Relaxed structures: Ti2Mo2CN

Superlattices of Ti2Mo2CN and Ti2W2CN were built with (001) interfaces. Each has n planes of Mo and then n of W, and n was varied. Indices refer to the conventional cell of the ordered crystal (Imm2). On the tetragonal axes of the simpler crystal in which Ti and Mo aren't told apart, (001) is of the type {001}. Each stands free: its atoms and lattice relaxed, so the two kinds of layer share one in-plane lattice. The two pure crystals are given unstrained, in the same structure.

Ti2Mo2CN (Imm2), relaxed in r2SCAN (VASP):
{"group": "Imm2", "cell": {"a": 4.179, "b": 4.272, "c": 8.501}, "sites": [["C", "2a", 0, 0, 0.0044], ["Mo", "2a", 0, 0, 0.2449], ["Mo", "2b", 0, 0.5, 0.485], ["N", "2b", 0, 0.5, 0.2456], ["Ti", "2a", 0, 0, 0.7606], ["Ti", "2b", 0, 0.5, 0.0095]]}

Ti2MoWCN (Imm2), 1 + 1 superlattice, relaxed in PBE (VASP):
{"group": "Imm2", "cell": {"a": 4.197, "b": 4.282, "c": 8.476}, "sites": [["C", "2b", 0, 0.5, 0.9983], ["Mo", "2b", 0, 0.5, 0.7551], ["N", "2a", 0, 0, 0.7521], ["Ti", "2a", 0, 0, 0.9907], ["Ti", "2b", 0, 0.5, 0.2421], ["W", "2a", 0, 0, 0.5117]]}

Ti2MoWCN (Pmm2), 2 + 2 superlattice, relaxed in PBE (VASP):
{"group": "Pmm2", "cell": {"a": 4.218, "b": 4.258, "c": 8.472}, "sites": [["C", "1a", 0, 0, 0.9971], ["C", "1d", 0.5, 0.5, 0.4991], ["Mo", "1a", 0, 0, 0.7559], ["Mo", "1c", 0.5, 0, 0.0111], ["N", "1b", 0, 0.5, 0.7516], ["N", "1c", 0.5, 0, 0.253], ["Ti", "1a", 0, 0, 0.2415], ["Ti", "1b", 0, 0.5, 0.9905], ["Ti", "1c", 0.5, 0, 0.4923], ["Ti", "1d", 0.5, 0.5, 0.7417], ["W", "1b", 0, 0.5, 0.5097], ["W", "1d", 0.5, 0.5, 0.2563]]}

Ti2W2CN (Imm2), relaxed in PBE (VASP):
{"group": "Imm2", "cell": {"a": 4.222, "b": 4.27, "c": 8.399}, "sites": [["C", "2a", 0, 0, 0.0017], ["N", "2b", 0, 0.5, 0.2472], ["Ti", "2a", 0, 0, 0.7559], ["Ti", "2b", 0, 0.5, 0.0053], ["W", "2a", 0, 0, 0.2475], ["W", "2b", 0, 0.5, 0.4924]]}
